Relaxed structures: PtSiS

Hydrostatic pressure was applied to PtSiS. The atoms and the lattice relaxed at each pressure.

PtSiS (Pca21), relaxed in r2SCAN-L (VASP):
{"group": "Pca2_1", "cell": {"a": 5.822, "b": 5.916, "c": 5.768}, "sites": [["Pt", "4a", 0.0131, 0.2365, 0.0003], ["S", "4a", 0.1108, 0.6414, 0.1024], ["Si", "4a", 0.1063, 0.133, 0.3901]]}

PtSiS (Pca21), at 5 GPa, relaxed in r2SCAN (our DFT code):
{"group": "Pca2_1", "cell": {"a": 5.743, "b": 5.824, "c": 5.691}, "sites": [["Pt", "4a", 0.011, 0.2401, 0], ["S", "4a", 0.1115, 0.64, 0.1037], ["Si", "4a", 0.1081, 0.1319, 0.3891]]}

PtSiS (Pca21), at 5 GPa, relaxed in PBEsol (our DFT code):
{"group": "Pca2_1", "cell": {"a": 5.708, "b": 5.773, "c": 5.663}, "sites": [["Pt", "4a", 0.0082, 0.2442, 0.9997], ["S", "4a", 0.1121, 0.6394, 0.1054], ["Si", "4a", 0.1104, 0.131, 0.3876]]}

PtSiS (Pca21), at 5 GPa, relaxed in r2SCAN-L (VASP):
{"group": "Pca2_1", "cell": {"a": 5.763, "b": 5.849, "c": 5.709}, "sites": [["Pt", "4a", 0.0121, 0.2384, 0.0001], ["S", "4a", 0.1112, 0.6405, 0.1029], ["Si", "4a", 0.1069, 0.1328, 0.3898]]}

PtSiS (Pca21), at 10 GPa, relaxed in r2SCAN (our DFT code):
{"group": "Pca2_1", "cell": {"a": 5.694, "b": 5.772, "c": 5.643}, "sites": [["Pt", "4a", 0.0103, 0.2415, 0.9999], ["S", "4a", 0.1117, 0.6395, 0.104], ["Si", "4a", 0.1085, 0.1317, 0.3889]]}

PtSiS (Pca21), at 10 GPa, relaxed in PBEsol (our DFT code):
{"group": "Pca2_1", "cell": {"a": 5.661, "b": 5.725, "c": 5.616}, "sites": [["Pt", "4a", 0.0076, 0.2452, 0.9996], ["S", "4a", 0.1122, 0.6391, 0.1057], ["Si", "4a", 0.1108, 0.1308, 0.3875]]}

PtSiS (Pca21), at 10 GPa, relaxed in r2SCAN-L (VASP):
{"group": "Pca2_1", "cell": {"a": 5.711, "b": 5.793, "c": 5.658}, "sites": [["Pt", "4a", 0.0114, 0.2399, 0], ["S", "4a", 0.1115, 0.6399, 0.1033], ["Si", "4a", 0.1074, 0.1325, 0.3895]]}

PtSiS (Pca21), at 15 GPa, relaxed in r2SCAN (our DFT code):
{"group": "Pca2_1", "cell": {"a": 5.651, "b": 5.727, "c": 5.601}, "sites": [["Pt", "4a", 0.0097, 0.2426, 0.9998], ["S", "4a", 0.1119, 0.6392, 0.1043], ["Si", "4a", 0.1089, 0.1315, 0.3888]]}

PtSiS (Pca21), at 15 GPa, relaxed in PBEsol (our DFT code):
{"group": "Pca2_1", "cell": {"a": 5.62, "b": 5.683, "c": 5.574}, "sites": [["Pt", "4a", 0.0071, 0.2461, 0.9996], ["S", "4a", 0.1122, 0.6389, 0.1058], ["Si", "4a", 0.1111, 0.1305, 0.3874]]}

PtSiS (Pca21), at 15 GPa, relaxed in r2SCAN-L (VASP):
{"group": "Pca2_1", "cell": {"a": 5.665, "b": 5.745, "c": 5.613}, "sites": [["Pt", "4a", 0.0107, 0.2411, 0.9999], ["S", "4a", 0.1117, 0.6395, 0.1036], ["Si", "4a", 0.1078, 0.1323, 0.3894]]}
